Relaxed structures: NaSrBO3

One point defect at a time was put into NaSrBO3: B vacancy; Na vacancy; Sr vacancy. The perfect cell has 48 atoms. Its lattice was held, and the atoms relaxed.

NaSrBO3 (P21/c), relaxed in r2SCAN:
{"group": "P2_1/c", "cell": {"a": 5.32, "b": 9.24, "c": 6.034, "beta": 100.65}, "sites": [["B", "4e", 0.2524, 0.5808, 0.7613], ["Na", "4e", 0.2433, 0.2415, 0.4648], ["O", "4e", 0.0705, 0.645, 0.8648], ["O", "4e", 0.2276, 0.0607, 0.1882], ["O", "4e", 0.46, 0.6582, 0.7176], ["Sr", "4e", 0.2536, 0.5858, 0.2832]]}

NaSrBO3 (P21/c), relaxed in PBEsol:
{"group": "P2_1/c", "cell": {"a": 5.307, "b": 9.204, "c": 6.03, "beta": 100.79}, "sites": [["B", "4e", 0.2526, 0.5806, 0.7614], ["Na", "4e", 0.2435, 0.2402, 0.4644], ["O", "4e", 0.0729, 0.6446, 0.8691], ["O", "4e", 0.2253, 0.0612, 0.1849], ["O", "4e", 0.4608, 0.6583, 0.7164], ["Sr", "4e", 0.2535, 0.5861, 0.2854]]}

A neutral B vacancy in NaSrBO3 (P21/c), 48-atom cell, spin-polarized, relaxed in r2SCAN:
47
Lattice="-4.2238 0 -5.9165 6.4158 0 -5.9508 0 -9.2399 0" pbc="T T T"
O 1.689 -3.271 -11.047
Sr 3.225 -5.436 -10.216
O 0.649 -5.177 -10.007
O 2.19 -7.892 -9.867
Na 2.973 -2.226 -9.107
Na 0.254 -6.999 -8.667
O 1.097 -1.318 -8.128
O 2.651 -4.045 -7.771
O 3.841 -6.081 -7.672
Sr 0.064 -3.826 -7.601
O -1.469 -6.06 -7.545
B 0.033 -0.737 -7.462
Sr 2.731 -8.473 -7.398
B 2.697 -5.364 -7.375
B -2.631 -5.351 -7.343
O 4.203 -1.49 -7.231
O 5.369 -8.691 -7.087
O -1.09 -1.472 -7.139
O 0.095 -8.668 -7.046
Sr -2.726 -8.413 -6.999
O 1.62 -5.964 -6.765
Na -2.881 -2.414 -6.142
Na 2.423 -2.383 -6.126
Na 5.065 -6.853 -5.76
Na -0.189 -6.865 -5.736
O 0.579 -3.303 -5.11
O 2.121 -0.56 -4.808
O -3.164 -0.485 -4.769
Sr 4.816 -0.758 -4.685
O -2.023 -7.88 -4.585
O 3.318 -7.769 -4.646
Sr -0.459 -0.794 -4.592
B -0.517 -3.89 -4.519
B 4.825 -3.864 -4.52
B 2.163 -8.484 -4.389
Sr 2.127 -5.413 -4.265
O 3.672 -3.154 -4.263
O -1.66 -3.163 -4.244
O -0.492 -5.213 -4.123
O 1.079 -7.891 -3.777
Na 1.913 -2.2 -3.15
Na -0.772 -7.027 -2.754
O 0.033 -1.359 -2.121
O 1.538 -4.057 -1.897
Sr -1.052 -3.828 -1.679
B -1.067 -0.768 -1.544
O 0.498 -5.933 -0.82

A neutral B vacancy in NaSrBO3 (P21/c), 48-atom cell, spin-polarized, relaxed in PBEsol:
47
Lattice="-4.2057 0 -5.9043 6.4084 0 -5.9529 0 -9.2036 0" pbc="T T T"
O 1.694 -3.263 -11.061
Sr 3.231 -5.421 -10.198
O 0.672 -5.165 -9.977
O 2.235 -7.877 -9.838
Na 2.983 -2.199 -9.109
Na 0.268 -6.987 -8.655
O 1.101 -1.297 -8.149
O 2.647 -4.023 -7.786
O 3.844 -6.062 -7.676
Sr 0.078 -3.811 -7.605
O -1.448 -6.033 -7.545
B 0.044 -0.73 -7.454
Sr 2.731 -8.436 -7.366
B 2.7 -5.339 -7.37
B -2.614 -5.325 -7.33
O 4.194 -1.488 -7.22
O 5.365 -8.651 -7.07
O -1.079 -1.472 -7.128
O 0.112 -8.629 -7.011
Sr -2.721 -8.373 -6.973
O 1.632 -5.935 -6.732
Na -2.865 -2.412 -6.135
Na 2.43 -2.387 -6.121
Na 5.062 -6.816 -5.753
Na -0.187 -6.826 -5.724
O 0.578 -3.296 -5.13
O 2.115 -0.564 -4.817
O -3.158 -0.48 -4.789
Sr 4.82 -0.754 -4.698
O -2.015 -7.853 -4.591
O 3.325 -7.739 -4.648
Sr -0.459 -0.789 -4.601
B -0.512 -3.879 -4.515
B 4.821 -3.853 -4.52
B 2.165 -8.454 -4.384
O 3.666 -3.142 -4.253
Sr 2.122 -5.395 -4.248
O -1.658 -3.152 -4.235
O -0.478 -5.199 -4.096
O 1.087 -7.859 -3.756
Na 1.915 -2.177 -3.15
Na -0.776 -7.018 -2.754
O 0.024 -1.35 -2.147
O 1.526 -4.034 -1.912
Sr -1.045 -3.811 -1.688
B -1.068 -0.763 -1.542
O 0.505 -5.908 -0.796

A neutral Na vacancy in NaSrBO3 (P21/c), 48-atom cell, spin-polarized, relaxed in r2SCAN:
47
Lattice="-4.2238 0 -5.9165 6.4158 0 -5.9508 0 -9.2399 0" pbc="T T T"
O 1.638 -3.285 -11.083
B 3.244 -8.506 -10.323
Sr 3.227 -5.419 -10.218
O 0.65 -5.252 -10.135
O 2.199 -7.886 -9.687
Na 2.933 -2.21 -9.077
Na 0.326 -6.991 -8.689
O 1.057 -1.233 -8.212
O 2.659 -4.166 -7.991
O 3.848 -6.144 -7.583
O -1.439 -6.031 -7.588
Sr 0.219 -3.692 -7.492
B 0.021 -0.695 -7.501
B 2.702 -5.408 -7.398
B -2.613 -5.357 -7.34
O 4.236 -1.462 -7.323
Sr 2.665 -8.572 -7.21
Sr -2.63 -8.451 -7.208
O -1.099 -1.437 -7.174
O 5.424 -8.687 -7.077
O 0.078 -8.643 -7.02
O 1.621 -5.909 -6.711
Na -2.908 -2.386 -6.142
Na 5.086 -6.902 -5.756
Na -0.221 -6.824 -5.703
O 0.556 -3.285 -5.021
O -3.259 -0.562 -4.818
O 2.094 -0.518 -4.759
Sr 4.699 -0.918 -4.745
Sr -0.444 -0.822 -4.658
O -2.004 -7.818 -4.644
O 3.306 -7.752 -4.646
B -0.547 -3.875 -4.467
B 4.829 -3.909 -4.495
B 2.154 -8.445 -4.361
Sr 2.171 -5.325 -4.258
O -1.705 -3.157 -4.252
O -0.519 -5.186 -4.046
O 3.743 -3.203 -4.045
O 1.081 -7.833 -3.754
Na 1.902 -2.254 -3.227
Na -0.794 -7.018 -2.747
O 0.077 -1.319 -2.175
O 1.511 -4.054 -1.843
Sr -1.117 -3.819 -1.654
B -1.026 -0.745 -1.586
O 0.544 -5.991 -0.822

A neutral Na vacancy in NaSrBO3 (P21/c), 48-atom cell, spin-polarized, relaxed in PBEsol:
47
Lattice="-4.2057 0 -5.9043 6.4084 0 -5.9529 0 -9.2036 0" pbc="T T T"
O 1.636 -3.277 -11.099
B 3.255 -8.475 -10.314
Sr 3.232 -5.402 -10.197
O 0.67 -5.242 -10.106
O 2.232 -7.846 -9.642
Na 2.938 -2.185 -9.078
Na 0.337 -6.977 -8.679
O 1.059 -1.222 -8.226
O 2.657 -4.138 -8.003
O 3.859 -6.112 -7.582
O -1.414 -6 -7.587
Sr 0.245 -3.674 -7.489
B 0.029 -0.689 -7.494
B 2.709 -5.375 -7.39
B -2.597 -5.336 -7.327
O 4.226 -1.461 -7.307
Sr 2.669 -8.534 -7.193
Sr -2.62 -8.418 -7.183
O -1.091 -1.436 -7.159
O 5.42 -8.647 -7.067
O 0.095 -8.604 -6.996
O 1.636 -5.868 -6.679
Na -2.894 -2.388 -6.135
Na 5.083 -6.869 -5.754
Na -0.214 -6.782 -5.696
O 0.558 -3.273 -5.037
Sr 4.682 -0.935 -4.761
O -3.27 -0.559 -4.834
O 2.091 -0.526 -4.784
O 3.312 -7.724 -4.656
Sr -0.428 -0.818 -4.666
O -1.977 -7.798 -4.646
B -0.543 -3.859 -4.463
B 4.822 -3.901 -4.496
B 2.159 -8.42 -4.361
Sr 2.173 -5.306 -4.241
O -1.701 -3.137 -4.24
O -0.512 -5.169 -4.028
O 3.734 -3.193 -4.038
O 1.095 -7.811 -3.725
Na 1.9 -2.241 -3.229
Na -0.789 -7.001 -2.742
O 0.07 -1.311 -2.198
O 1.482 -4.039 -1.864
Sr -1.117 -3.798 -1.664
B -1.028 -0.74 -1.584
O 0.56 -5.978 -0.791

A neutral Sr vacancy in NaSrBO3 (P21/c), 48-atom cell, spin-polarized, relaxed in r2SCAN:
47
Lattice="-4.2238 0 -5.9165 6.4158 0 -5.9508 0 -9.2399 0" pbc="T T T"
O 1.676 -3.35 -11.074
Sr 3.169 -5.407 -10.236
O 2.118 -7.826 -10.02
O 0.621 -5.192 -9.958
Na 2.992 -2.078 -9.054
Na 0.586 -7.131 -8.534
O 0.971 -1.375 -8.189
O 2.61 -3.947 -7.847
O 3.868 -5.893 -7.631
Sr 0.03 -3.878 -7.611
O -1.427 -6.095 -7.534
B -0.039 -0.795 -7.489
B 2.705 -5.229 -7.354
Sr -2.618 -8.385 -7.262
B -2.597 -5.391 -7.326
O 4.329 -1.556 -7.177
O -1.166 -1.523 -7.184
O 5.518 -8.747 -7.088
O -0.024 -8.765 -6.99
O 1.649 -5.766 -6.673
Na 2.389 -2.226 -6.197
Na -2.918 -2.401 -6.097
Na 4.903 -6.941 -5.808
Na -0.152 -6.873 -5.7
O 0.54 -3.25 -5.141
O -3.183 -0.562 -4.809
O -1.993 -7.781 -4.664
Sr 4.754 -0.736 -4.731
Sr -0.464 -0.772 -4.638
O 2.118 -0.59 -4.646
B -3.172 -8.471 -4.453
B -0.521 -3.861 -4.515
B 4.803 -3.901 -4.536
O 3.343 -7.81 -4.358
B 2.162 -8.5 -4.325
O 3.644 -3.189 -4.33
Sr 2.2 -5.475 -4.215
O -1.679 -3.163 -4.243
O -0.445 -5.162 -4.073
O 1.017 -7.867 -3.845
Na 1.896 -2.29 -3.194
Na -0.888 -7.047 -2.748
O 0.063 -1.39 -2.215
O 1.592 -4.08 -1.838
Sr -0.984 -3.859 -1.688
B -0.995 -0.803 -1.554
O 0.514 -5.987 -0.86

A neutral Sr vacancy in NaSrBO3 (P21/c), 48-atom cell, spin-polarized, relaxed in PBEsol:
47
Lattice="-4.2057 0 -5.9043 6.4084 0 -5.9529 0 -9.2036 0" pbc="T T T"
O 1.683 -3.368 -11.089
Sr 3.168 -5.396 -10.217
O 2.119 -7.792 -10.012
O 0.629 -5.183 -9.92
Na 3.005 -2.043 -9.038
Na 0.611 -7.12 -8.508
O 0.962 -1.368 -8.21
O 2.605 -3.922 -7.873
O 3.872 -5.869 -7.641
Sr 0.052 -3.854 -7.613
O -1.405 -6.07 -7.526
B -0.042 -0.795 -7.485
B 2.712 -5.195 -7.351
B -2.579 -5.366 -7.314
Sr -2.597 -8.353 -7.239
O 4.349 -1.566 -7.153
O -1.161 -1.539 -7.165
O 5.532 -8.709 -7.059
O -0.032 -8.728 -6.972
O 1.667 -5.718 -6.632
Na 2.395 -2.223 -6.199
Na -2.907 -2.405 -6.089
Na 4.889 -6.905 -5.81
Na -0.142 -6.837 -5.689
O 0.534 -3.24 -5.158
O -3.167 -0.567 -4.809
O -1.978 -7.742 -4.664
Sr 4.755 -0.716 -4.742
O 2.115 -0.589 -4.666
Sr -0.46 -0.766 -4.65
B -3.161 -8.435 -4.452
B 4.794 -3.898 -4.538
B -0.517 -3.848 -4.507
O 3.348 -7.775 -4.354
B 2.164 -8.466 -4.319
O 3.635 -3.179 -4.335
Sr 2.202 -5.459 -4.193
O -1.677 -3.149 -4.227
O -0.432 -5.146 -4.047
O 1.021 -7.836 -3.822
Na 1.9 -2.269 -3.196
Na -0.888 -7.036 -2.737
O 0.067 -1.372 -2.248
O 1.583 -4.061 -1.864
Sr -0.993 -3.844 -1.697
B -0.977 -0.798 -1.546
O 0.519 -5.957 -0.838
